Relaxed structures: Mo4SSe3Te4

A uniaxial stress strained Mo4SSe3Te4 along [010]. Positive strain is tensile. Indices refer to the conventional cell of the ordered crystal (Pm). On the hexagonal axes of the simpler crystal in which S and Se aren't told apart, [010] is of the type <11-20>. The atoms and the rest of the lattice relaxed, so that the only stress is the imposed one.

Mo4SSe3Te4 (Pm), relaxed in rev-vdW-DF2 (Quantum ESPRESSO):
{"group": "Pm", "cell": {"a": 5.9, "b": 3.407, "c": 13.548, "beta": 90.03}, "sites": [["Mo", "1a", 0.334, 0, 0.2667], ["Mo", "1a", 0.671, 0, 0.7314], ["Mo", "1b", 0.1613, 0.5, 0.7311], ["Mo", "1b", 0.8336, 0.5, 0.2664], ["S", "1b", 0.8324, 0.5, 0.6234], ["Se", "1a", 0.3331, 0, 0.6116], ["Se", "1a", 0.6679, 0, 0.3865], ["Se", "1b", 0.1667, 0.5, 0.3863], ["Te", "1a", 0.3335, 0, 0.8692], ["Te", "1a", 0.6667, 0, 0.1273], ["Te", "1b", 0.1672, 0.5, 0.1273], ["Te", "1b", 0.8326, 0.5, 0.8728]]}

Mo4SSe3Te4 (Pm), -0.8% uniaxial strain along [010], relaxed in r2SCAN+rVV10 (VASP):
{"group": "Pm", "cell": {"a": 5.913, "b": 3.381, "c": 13.633, "beta": 90.01}, "sites": [["Mo", "1a", 0.3335, 0, 0.2672], ["Mo", "1a", 0.6713, 0, 0.731], ["Mo", "1b", 0.1619, 0.5, 0.7306], ["Mo", "1b", 0.8332, 0.5, 0.2669], ["S", "1b", 0.8337, 0.5, 0.6241], ["Se", "1a", 0.3343, 0, 0.6124], ["Se", "1a", 0.6666, 0, 0.3857], ["Se", "1b", 0.1655, 0.5, 0.3855], ["Te", "1a", 0.3344, 0, 0.8663], ["Te", "1a", 0.6657, 0, 0.1303], ["Te", "1b", 0.1662, 0.5, 0.1303], ["Te", "1b", 0.8337, 0.5, 0.8698]]}

Mo4SSe3Te4 (Pm), -0.8% uniaxial strain along [010], relaxed in rev-vdW-DF2 (Quantum ESPRESSO):
{"group": "Pm", "cell": {"a": 5.909, "b": 3.38, "c": 13.566, "beta": 90.04}, "sites": [["Mo", "1a", 0.3342, 0, 0.2666], ["Mo", "1a", 0.6707, 0, 0.7314], ["Mo", "1b", 0.1612, 0.5, 0.7311], ["Mo", "1b", 0.8338, 0.5, 0.2663], ["S", "1b", 0.8328, 0.5, 0.6234], ["Se", "1a", 0.3335, 0, 0.6116], ["Se", "1a", 0.6675, 0, 0.3866], ["Se", "1b", 0.1663, 0.5, 0.3863], ["Te", "1a", 0.334, 0, 0.8694], ["Te", "1a", 0.6662, 0, 0.1271], ["Te", "1b", 0.1667, 0.5, 0.1272], ["Te", "1b", 0.8331, 0.5, 0.873]]}

Mo4SSe3Te4 (Pm), -1.6% uniaxial strain along [010], relaxed in r2SCAN+rVV10 (VASP):
{"group": "Pm", "cell": {"a": 5.923, "b": 3.353, "c": 13.656, "beta": 90.01}, "sites": [["Mo", "1a", 0.3334, 0, 0.2672], ["Mo", "1a", 0.6715, 0, 0.731], ["Mo", "1b", 0.1621, 0.5, 0.7306], ["Mo", "1b", 0.8331, 0.5, 0.2669], ["S", "1b", 0.8344, 0.5, 0.624], ["Se", "1a", 0.3351, 0, 0.6123], ["Se", "1a", 0.6658, 0, 0.3858], ["Se", "1b", 0.1647, 0.5, 0.3856], ["Te", "1a", 0.3351, 0, 0.8663], ["Te", "1a", 0.6649, 0, 0.1302], ["Te", "1b", 0.1654, 0.5, 0.1303], ["Te", "1b", 0.8345, 0.5, 0.8699]]}

Mo4SSe3Te4 (Pm), -1.6% uniaxial strain along [010], relaxed in rev-vdW-DF2 (Quantum ESPRESSO):
{"group": "Pm", "cell": {"a": 5.92, "b": 3.353, "c": 13.589, "beta": 90.02}, "sites": [["Mo", "1a", 0.3338, 0, 0.2667], ["Mo", "1a", 0.6712, 0, 0.7314], ["Mo", "1b", 0.1616, 0.5, 0.7311], ["Mo", "1b", 0.8334, 0.5, 0.2664], ["S", "1b", 0.8341, 0.5, 0.6232], ["Se", "1a", 0.3348, 0, 0.6115], ["Se", "1a", 0.6663, 0, 0.3867], ["Se", "1b", 0.165, 0.5, 0.3865], ["Te", "1a", 0.335, 0, 0.8694], ["Te", "1a", 0.6651, 0, 0.1271], ["Te", "1b", 0.1657, 0.5, 0.1271], ["Te", "1b", 0.8341, 0.5, 0.873]]}

Mo4SSe3Te4 (Pm), -2.4% uniaxial strain along [010], relaxed in r2SCAN+rVV10 (VASP):
{"group": "Pm", "cell": {"a": 5.933, "b": 3.326, "c": 13.675, "beta": 90.02}, "sites": [["Mo", "1a", 0.3337, 0, 0.2672], ["Mo", "1a", 0.6712, 0, 0.731], ["Mo", "1b", 0.1618, 0.5, 0.7306], ["Mo", "1b", 0.8334, 0.5, 0.2669], ["S", "1b", 0.8347, 0.5, 0.6239], ["Se", "1a", 0.3354, 0, 0.6123], ["Se", "1a", 0.6655, 0, 0.3858], ["Se", "1b", 0.1644, 0.5, 0.3857], ["Te", "1a", 0.3355, 0, 0.8665], ["Te", "1a", 0.6645, 0, 0.13], ["Te", "1b", 0.165, 0.5, 0.1301], ["Te", "1b", 0.8348, 0.5, 0.87]]}

Mo4SSe3Te4 (Pm), -2.4% uniaxial strain along [010], relaxed in rev-vdW-DF2 (Quantum ESPRESSO):
{"group": "Pm", "cell": {"a": 5.93, "b": 3.326, "c": 13.613, "beta": 90.01}, "sites": [["Mo", "1a", 0.3336, 0, 0.2667], ["Mo", "1a", 0.6714, 0, 0.7314], ["Mo", "1b", 0.1618, 0.5, 0.731], ["Mo", "1b", 0.8332, 0.5, 0.2664], ["S", "1b", 0.835, 0.5, 0.6231], ["Se", "1a", 0.3358, 0, 0.6114], ["Se", "1a", 0.6653, 0, 0.3868], ["Se", "1b", 0.164, 0.5, 0.3866], ["Te", "1a", 0.3359, 0, 0.8694], ["Te", "1a", 0.6642, 0, 0.127], ["Te", "1b", 0.1648, 0.5, 0.1271], ["Te", "1b", 0.8351, 0.5, 0.8731]]}

Mo4SSe3Te4 (Pm), -2.4% uniaxial strain along [010], other dimensions held, relaxed in r2SCAN+rVV10 (VASP):
{"group": "Pm", "cell": {"a": 5.903, "b": 3.326, "c": 13.616, "beta": 90.01}, "sites": [["Mo", "1a", 0.3336, 0, 0.2672], ["Mo", "1a", 0.6713, 0, 0.731], ["Mo", "1b", 0.162, 0.5, 0.7306], ["Mo", "1b", 0.8332, 0.5, 0.2669], ["S", "1b", 0.8346, 0.5, 0.6232], ["Se", "1a", 0.3352, 0, 0.6116], ["Se", "1a", 0.6657, 0, 0.3865], ["Se", "1b", 0.1645, 0.5, 0.3863], ["Te", "1a", 0.3353, 0, 0.8673], ["Te", "1a", 0.6647, 0, 0.1293], ["Te", "1b", 0.1652, 0.5, 0.1293], ["Te", "1b", 0.8346, 0.5, 0.8708]]}

Mo4SSe3Te4 (Pm), -2.4% uniaxial strain along [010], other dimensions held, relaxed in rev-vdW-DF2 (Quantum ESPRESSO):
{"group": "Pm", "cell": {"a": 5.901, "b": 3.326, "c": 13.547, "beta": 90.03}, "sites": [["Mo", "1a", 0.3337, 0, 0.2667], ["Mo", "1a", 0.6712, 0, 0.7313], ["Mo", "1b", 0.1617, 0.5, 0.7311], ["Mo", "1b", 0.8334, 0.5, 0.2664], ["S", "1b", 0.8344, 0.5, 0.6224], ["Se", "1a", 0.3351, 0, 0.6107], ["Se", "1a", 0.6659, 0, 0.3875], ["Se", "1b", 0.1645, 0.5, 0.3873], ["Te", "1a", 0.3355, 0, 0.8704], ["Te", "1a", 0.6646, 0, 0.1261], ["Te", "1b", 0.1651, 0.5, 0.1262], ["Te", "1b", 0.8347, 0.5, 0.8739]]}
